Orthorhombic Eu2SrAlP3 from first principles

The starting structure is that of Sr3AlAs3 (Cmce), with the Sr on one of its sites replaced by Eu, and As replaced by P.

VASP relaxed the atoms and the lattice in PBE+U, with PBE PAW potentials (Al, P, Sr_sv, Eu), a 520 eV cutoff, Gaussian smearing of 0.1 eV, U = 6 eV on Eu f and 5×5×2 k-points along the computed cell's own vectors. The spins are collinear and spin–orbit coupling is left out, so no moment has an orbital part. An atom's moment is the part within a sphere round it, so the atoms' moments needn't add up to the cell's. In a test, a search of spin orders like the one below ended with antiparallel spins for three in four known antiferromagnets, and with parallel ones for seven in eight ferromagnets.

Computing times, on virtual CPUs of a shared server
Method | k-points | Work | Runs | Total CPU time
PBE+U (VASP) | 5×5×2 | 1 cell of 28 atoms, relaxed | 5 | 69 h
A total includes any relaxation, mostly from another method's geometry, and further runs for band edges, spin states, other properties or references, whose cells and meshes can differ.

The PBE+U formation energy is against the pure elements, each relaxed by the same method, and has no fitted corrections. In a test on known compounds, such values lay typically 0.05 eV per atom from measured enthalpies, and over 0.18 in one case of ten. It doesn't show whether the crystal is stable against other compounds.

The crystal is orthorhombic, Cmce (No. 64), with a = 18.620 Å, b = 6.420 Å, c = 12.349 Å. These and the sites are of the conventional cell, and the computed one has 28 atoms.

Element | Site | Position | Spin moment in PBE+U (μB)
Al | 8d | 0.0852, 0, 0 | 0.00
P | 8f | 0, 0.2935, 0.3995 | −0.01
P | 16g | 0.1591, 0.2039, 0.1193 | −0.05
Sr | 8f | 0, 0.3309, 0.1522 | 0.00
Eu | 16g | 0.3223, 0.1853, 0.1316 | 6.73

Net spin moment of the 28-atom cell: PBE+U gives 56.00 μB
Formation energy: PBE+U gives −1.070 eV/atom
Volume: PBE+U gives 26.36 Å³ per atom

In PBE+U the state given has parallel spins, and a gap at the computed k-points. Its spins started with sizes of 7 μB on Eu. The crystal was first relaxed from a start with parallel spins, and two other patterns of signs were then tried at that geometry. The first state is the one given. The nearest other had antiparallel spins that don't cancel, with a net moment of 42.00 μB for this cell, and lay 2 meV per atom of Eu above it. So small a difference leaves the true order open. The relaxation kept the symmetry of the atoms and their starting spins. Any distortions of under 0.02 Å were then averaged out.